Relaxed structures: Hf2ZrVSe8

One point defect at a time was put into Hf2ZrVSe8: Hf vacancy (site 1 of 2); Hf vacancy (site 2 of 2). The perfect cell has 24 atoms. Its lattice was held, and the atoms relaxed.

Hf2ZrVSe8 (P2/m), spin-polarized, relaxed in r2SCAN+D3(BJ):
{"group": "P2/m", "cell": {"a": 6.394, "b": 3.689, "c": 12.224, "beta": 90.05}, "sites": [["Hf", "1a", 0, 0, 0], ["Hf", "1h", 0.5, 0.5, 0.5], ["Se", "2m", 0.3356, 0, 0.37], ["Se", "2m", 0.347, 0, 0.8796], ["Se", "2n", 0.1695, 0.5, 0.6311], ["Se", "2n", 0.1754, 0.5, 0.1258], ["V", "1e", 0.5, 0.5, 0], ["Zr", "1c", 0, 0, 0.5]]}

A neutral Hf vacancy (site 1 of 2) in Hf2ZrVSe8 (P2/m), 24-atom cell, spin-polarized, relaxed in r2SCAN+D3(BJ):
{"group": "C2/m", "cell": {"a": 12.787, "b": 7.379, "c": 13.79, "beta": 117.58}, "sites": [["Hf", "2b", 0, 0.5, 0], ["Hf", "4h", 0, 0.2498, 0.5], ["Se", "4i", 0.0162, 0.5, 0.3686], ["Se", "4i", 0.0175, 0, 0.3702], ["Se", "4i", 0.2273, 0, 0.1082], ["Se", "4i", 0.2327, 0.5, 0.1221], ["Se", "8j", 0.0365, 0.246, 0.8842], ["Se", "8j", 0.2309, 0.2507, 0.6312], ["V", "4e", 0.25, 0.25, 0], ["Zr", "4i", 0.2497, 0.5, 0.4994]]}

A neutral Hf vacancy (site 1 of 2) in Hf2ZrVSe8 (P2/m), 24-atom cell, spin-polarized, relaxed in rVV10:
{"group": "C2/m", "cell": {"a": 12.934, "b": 7.454, "c": 13.849, "beta": 117.79}, "sites": [["Hf", "2b", 0, 0.5, 0], ["Hf", "4h", 0, 0.2502, 0.5], ["Se", "4i", 0.0154, 0.5, 0.3664], ["Se", "4i", 0.0167, 0, 0.3677], ["Se", "4i", 0.2346, 0.5, 0.1256], ["Se", "4i", 0.2403, 0, 0.1158], ["Se", "8j", 0.0348, 0.2406, 0.8849], ["Se", "8j", 0.2322, 0.2506, 0.6336], ["V", "4e", 0.25, 0.25, 0], ["Zr", "4i", 0.2497, 0.5, 0.4993]]}

A neutral Hf vacancy (site 2 of 2) in Hf2ZrVSe8 (P2/m), 24-atom cell, spin-polarized, relaxed in r2SCAN+D3(BJ):
{"group": "C2/m", "cell": {"a": 12.787, "b": 7.379, "c": 13.79, "beta": 117.58}, "sites": [["Hf", "2d", 0, 0.5, 0.5], ["Hf", "4g", 0, 0.249, 0], ["Se", "4i", 0.0251, 0, 0.8726], ["Se", "4i", 0.0271, 0.5, 0.876], ["Se", "4i", 0.2172, 0.5, 0.3548], ["Se", "4i", 0.2359, 0.5, 0.6341], ["Se", "8j", 0.0104, 0.2051, 0.4095], ["Se", "8j", 0.2336, 0.2506, 0.1207], ["V", "4i", 0.2499, 0, 0.0038], ["Zr", "4f", 0.25, 0.25, 0.5]]}

A neutral Hf vacancy (site 2 of 2) in Hf2ZrVSe8 (P2/m), 24-atom cell, spin-polarized, relaxed in rVV10 (doubtful: this method may have relaxed the cell to another structure than the given one):
{"group": "C2/m", "cell": {"a": 12.934, "b": 7.454, "c": 13.849, "beta": 117.79}, "sites": [["Hf", "2d", 0, 0.5, 0.5], ["Hf", "4g", 0, 0.2495, 0], ["Se", "4i", 0.0239, 0.5, 0.8712], ["Se", "4i", 0.0272, 0, 0.873], ["Se", "4i", 0.2329, 0.5, 0.635], ["Se", "4i", 0.2466, 0.5, 0.3599], ["Se", "8j", 0.0163, 0.235, 0.3787], ["Se", "8j", 0.2351, 0.2506, 0.1226], ["V", "4i", 0.2492, 0, 0.0083], ["Zr", "4f", 0.25, 0.25, 0.5]]}
